Relaxed structures: ScPd6Ga2

Films of ScPd6Ga2 were cut with (100) or (110) faces. Each has the bulk's composition, and bare surfaces. Indices refer to the conventional cell of the ordered crystal (C2/m). The in-plane lattice was held at the bulk's, and all atoms relaxed.

ScPd6Ga2 (C2/m), relaxed in r2SCAN+D3(BJ):
{"group": "C2/m", "cell": {"a": 9.088, "b": 4.509, "c": 7.875, "beta": 123.03}, "sites": [["Ga", "4i", 0.186, 0.5, 0.2904], ["Pd", "4i", 0.0092, 0, 0.6782], ["Pd", "4i", 0.1441, 0.5, 0.9383], ["Pd", "4i", 0.1741, 0.5, 0.601], ["Sc", "2a", 0, 0, 0]]}

The (100) surface of ScPd6Ga2 (C2/m), 7.6 Å film, relaxed in r2SCAN:
18
Lattice="4.54 0 0 0 7.9212 0 0 0 19.6538" pbc="T T F"
Ga 0 4.387 6.522
Pd 0 1.864 6.928
Pd 2.27 3.32 7.114
Pd 0 6.79 7.398
Pd 2.27 0.49 7.63
Sc 2.27 5.686 8.145
Pd 0 3.867 9.023
Pd 0 0.933 9.392
Ga 2.27 2.204 9.495
Ga 0 6.19 10.158
Pd 2.27 7.46 10.262
Pd 2.27 4.527 10.631
Sc 0 2.707 11.509
Pd 0 7.903 12.023
Pd 2.27 1.604 12.256
Pd 0 5.073 12.54
Pd 2.27 6.53 12.725
Ga 2.27 4.007 13.131

The (100) surface of ScPd6Ga2 (C2/m), 7.6 Å film, relaxed in PBEsol:
18
Lattice="4.4973 0 0 0 7.8722 0 0 0 19.6538" pbc="T T F"
Ga 0 4.359 6.53
Pd 0 1.833 6.949
Pd 2.249 3.279 7.132
Pd 0 6.762 7.414
Pd 2.249 0.486 7.654
Sc 2.249 5.642 8.148
Pd 0 3.825 9.021
Pd 0 0.922 9.394
Ga 2.249 2.203 9.512
Ga 0 6.139 10.142
Pd 2.249 7.42 10.26
Pd 2.249 4.517 10.633
Sc 0 2.7 11.506
Pd 0 7.856 12
Pd 2.249 1.58 12.24
Pd 0 5.063 12.521
Pd 2.249 6.508 12.705
Ga 2.249 3.983 13.124

The (100) surface of ScPd6Ga2 (C2/m), 7.6 Å film, relaxed in r2SCAN+D3(BJ):
18
Lattice="4.509 0 0 0 7.8746 0 0 0 19.6538" pbc="T T F"
Ga 0 4.361 6.505
Pd 0 1.838 6.916
Pd 2.254 3.296 7.106
Pd 0 6.747 7.381
Pd 2.254 0.477 7.635
Sc 2.254 5.646 8.159
Pd 0 3.842 9.01
Pd 0 0.923 9.385
Ga 2.254 2.199 9.49
Ga 0 6.146 10.163
Pd 2.254 7.421 10.269
Pd 2.254 4.503 10.644
Sc 0 2.698 11.495
Pd 0 7.867 12.019
Pd 2.254 1.597 12.272
Pd 0 5.048 12.547
Pd 2.254 6.507 12.738
Ga 2.254 3.983 13.149

The (110) surface of ScPd6Ga2 (C2/m), 7.7 Å film, relaxed in r2SCAN:
18
Lattice="5.1008 -0.0007 0 -1.24 6.9173 0 0 0 19.6236" pbc="T T F"
Pd 2.305 3.792 6.816
Pd 3.699 6.329 6.829
Ga 0.754 1.763 6.866
Sc 1.091 6.003 7.638
Pd -0.309 3.835 7.791
Pd 3.313 1.47 7.973
Pd 0.736 0.779 9.229
Ga 1.748 3.18 9.256
Pd 3.069 5.346 9.344
Pd 0.483 5.126 10.28
Ga 3.044 0.375 10.368
Pd 4.056 2.776 10.395
Pd 1.478 2.085 11.65
Pd 3.861 6.637 11.832
Sc 2.461 4.469 11.986
Ga 4.038 1.792 12.757
Pd -0.147 4.143 12.794
Pd 1.247 6.68 12.808

The (110) surface of ScPd6Ga2 (C2/m), 7.7 Å film, relaxed in PBEsol:
18
Lattice="5.0654 0.0001 0 -1.2303 6.8748 0 0 0 19.6236" pbc="T T F"
Ga 0.746 1.765 6.874
Pd 2.3 3.787 6.858
Pd 3.671 6.289 6.88
Sc 1.101 5.995 7.635
Pd -0.296 3.834 7.815
Pd 3.303 1.492 7.976
Pd 0.714 0.757 9.233
Ga 1.716 3.142 9.288
Pd 3.048 5.289 9.361
Ga 3.043 0.392 10.336
Pd 0.481 5.12 10.262
Pd 4.045 2.777 10.391
Pd 1.457 2.042 11.648
Pd 3.825 6.574 11.808
Sc 2.428 4.414 11.989
Ga 4.013 1.769 12.75
Pd -0.142 4.119 12.744
Pd 1.229 6.622 12.765

The (110) surface of ScPd6Ga2 (C2/m), 7.7 Å film, relaxed in r2SCAN+D3(BJ):
18
Lattice="5.0721 0.0012 0 -1.2304 6.8727 0 0 0 19.6236" pbc="T T F"
Pd 2.29 3.752 6.796
Pd 3.675 6.271 6.817
Ga 0.746 1.736 6.851
Sc 1.082 5.954 7.642
Pd -0.311 3.795 7.798
Pd 3.296 1.449 7.975
Pd 0.731 0.777 9.225
Ga 1.746 3.159 9.247
Pd 3.054 5.318 9.342
Pd 0.481 5.089 10.282
Ga 3.02 0.375 10.376
Pd 4.035 2.757 10.398
Pd 1.47 2.085 11.649
Pd 3.847 6.612 11.825
Sc 2.454 4.453 11.982
Ga 4.02 1.798 12.772
Pd -0.139 4.136 12.807
Pd 1.246 6.655 12.828
